Relaxed structures: AuCdSb

A uniaxial stress strained AuCdSb along [001]. Positive strain is tensile. Indices refer to the conventional cell of the ordered crystal (F-43m). The atoms and the rest of the lattice relaxed, so that the only stress is the imposed one.

AuCdSb (F-43m), relaxed in PBE (VASP):
{"group": "F-43m", "cell": {"a": 6.675}, "sites": [["Au", "4d", 0.25, 0.25, 0.75], ["Cd", "4b", 0, 0, 0.5], ["Sb", "4a", 0, 0, 0]]}

AuCdSb (F-43m), -1.2% uniaxial strain along [001], relaxed in PBE (VASP):
{"group": "I-4m2", "cell": {"a": 4.744, "c": 6.595}, "sites": [["Au", "2c", 0, 0.5, 0.25], ["Cd", "2b", 0, 0, 0.5], ["Sb", "2a", 0, 0, 0]]}

AuCdSb (F-43m), +1.2% uniaxial strain along [001], relaxed in PBE (VASP):
{"group": "I-4m2", "cell": {"a": 4.696, "c": 6.755}, "sites": [["Au", "2c", 0, 0.5, 0.25], ["Cd", "2b", 0, 0, 0.5], ["Sb", "2a", 0, 0, 0]]}

AuCdSb (F-43m), +2.4% uniaxial strain along [001], relaxed in PBE (VASP):
{"group": "I-4m2", "cell": {"a": 4.673, "c": 6.835}, "sites": [["Au", "2c", 0, 0.5, 0.25], ["Cd", "2b", 0, 0, 0.5], ["Sb", "2a", 0, 0, 0]]}

AuCdSb (F-43m), +2.4% uniaxial strain along [001], other dimensions held, relaxed in PBE (VASP):
{"group": "I-4m2", "cell": {"a": 4.72, "c": 6.835}, "sites": [["Au", "2c", 0, 0.5, 0.25], ["Cd", "2b", 0, 0, 0.5], ["Sb", "2a", 0, 0, 0]]}
